Ta2Nb4VN7 (P-6m2)

The starting structure is that of NbN (P-6m2), with 2/7 of the Nb replaced by Ta and 1/7 of the Nb replaced by V in one ordered arrangement.

Method
We optimised the atoms and lattice with plane-wave r2SCAN in our DFT code, keeping the symmetry. For comparison we relaxed it with PBEsol (our DFT code) and the machine-learned potential SevenNet-0.

Computing times, on virtual CPUs of a shared AMD EPYC server
Method | k-points | One run
r2SCAN (our DFT code) | 10×10×1 | 38 s on 1 CPU
r2SCAN (VASP) | 10×10×1 | not given
PBEsol (our DFT code) | 10×10×1 | 24 s on 1 CPU
r2SCAN+D3(BJ) (our DFT code) | 10×10×1 | 61 s on 1 CPU
r2SCANh (our DFT code) | 4×4×1 | 47 s on 1 CPU
HSE06 (our DFT code) | 4×4×1 | 38 s on 1 CPU
r2SCANh (VASP) | 6×6×1 | not given
HSE06 (VASP) | 4×4×1 | not given
SevenNet-0 | n/a | under 1 s on 1 CPU
One run is the wall time to compute the 14-atom cell from scratch, at fixed geometry with those k-points, plus any analysis of its bands, orbitals and charges, which differs between methods. Semilocal runs correct the energies, forces and stresses of r2SCANh (our DFT code), HSE06 (our DFT code) and HSE06 (VASP) for a coarse k-mesh, and a single run's time leaves them out.

Structure
data_Ta2Nb4VN7
_symmetry_space_group_name_H-M 'P-6m2'
_symmetry_Int_Tables_number 187
_cell_length_a 2.924
_cell_length_b 2.924
_cell_length_c 19.915
_cell_angle_alpha 90
_cell_angle_beta 90
_cell_angle_gamma 120
loop_
_atom_site_label
_atom_site_fract_x
_atom_site_fract_y
_atom_site_fract_z
N1 0.3333 0.6667 0.2893
N2 0.3333 0.6667 0.1456
N3 0.3333 0.6667 0
N4 0.3333 0.6667 0.435
V1 0.6667 0.3333 0.5
Nb1 0.6667 0.3333 0.0725
Nb2 0.6667 0.3333 0.3627
Ta1 0.6667 0.3333 0.2175

Properties
Method | Formation energy (eV/atom) | Bulk modulus (GPa) | Shear modulus (GPa)
r2SCAN | −1.309 | n/a | n/a
PBEsol | −1.309 | 344 | 236
SevenNet-0 | −0.959 | 326 | 132

Stability
At 0 K, PBEsol finds no imaginary vibration at the zone centre.